Relaxed structures: CdCuTiSe4

In CdCuTiSe4, every Cu atom was replaced by Be or Hg. Each began in the structure of CdCuTiSe4, and the atoms and the lattice relaxed within its symmetry.

CdCuTiSe4 (I-4), relaxed in LDA (GPAW):
{"group": "I-4", "cell": {"a": 5.319, "c": 11.456}, "sites": [["Cd", "2a", 0, 0, 0], ["Cu", "2d", 0, 0.5, 0.75], ["Se", "8g", 0.2167, 0.2474, 0.3595], ["Ti", "2b", 0, 0, 0.5]]}

CdCuTiSe4 (I-4), relaxed in TM (VASP):
{"group": "I-4", "cell": {"a": 5.478, "c": 11.507}, "sites": [["Cd", "2a", 0, 0, 0], ["Cu", "2d", 0, 0.5, 0.75], ["Se", "8g", 0.2193, 0.2427, 0.3607], ["Ti", "2b", 0, 0, 0.5]]}

CdBeTiSe4 (I-4), relaxed in PBEsol (VASP):
{"group": "I-4", "cell": {"a": 5.687, "c": 10.614}, "sites": [["Be", "2d", 0, 0.5, 0.75], ["Cd", "2a", 0, 0, 0], ["Se", "8g", 0.2186, 0.7561, 0.6412], ["Ti", "2b", 0, 0, 0.5]]}

CdBeTiSe4 (I-4), relaxed in LDA (GPAW):
{"group": "I-4", "cell": {"a": 5.568, "c": 10.554}, "sites": [["Be", "2d", 0, 0.5, 0.75], ["Cd", "2a", 0, 0, 0], ["Se", "8g", 0.224, 0.7589, 0.6426], ["Ti", "2b", 0, 0, 0.5]]}

CdHgTiSe4 (I-4), relaxed in PBEsol (VASP):
{"group": "I-4", "cell": {"a": 5.729, "c": 11.329}, "sites": [["Cd", "2a", 0, 0, 0], ["Hg", "2d", 0, 0.5, 0.75], ["Se", "8g", 0.1983, 0.2639, 0.3696], ["Ti", "2b", 0, 0, 0.5]]}

CdHgTiSe4 (I-4), relaxed in LDA (GPAW):
{"group": "I-4", "cell": {"a": 5.637, "c": 11.128}, "sites": [["Cd", "2a", 0, 0, 0], ["Hg", "2d", 0, 0.5, 0.75], ["Se", "8g", 0.1962, 0.2686, 0.3682], ["Ti", "2b", 0, 0, 0.5]]}

CdHgTiSe4 (I-4), relaxed in TM (VASP):
{"group": "I-4", "cell": {"a": 5.774, "c": 11.253}, "sites": [["Cd", "2a", 0, 0, 0], ["Hg", "2d", 0, 0.5, 0.75], ["Se", "8g", 0.198, 0.2641, 0.3692], ["Ti", "2b", 0, 0, 0.5]]}
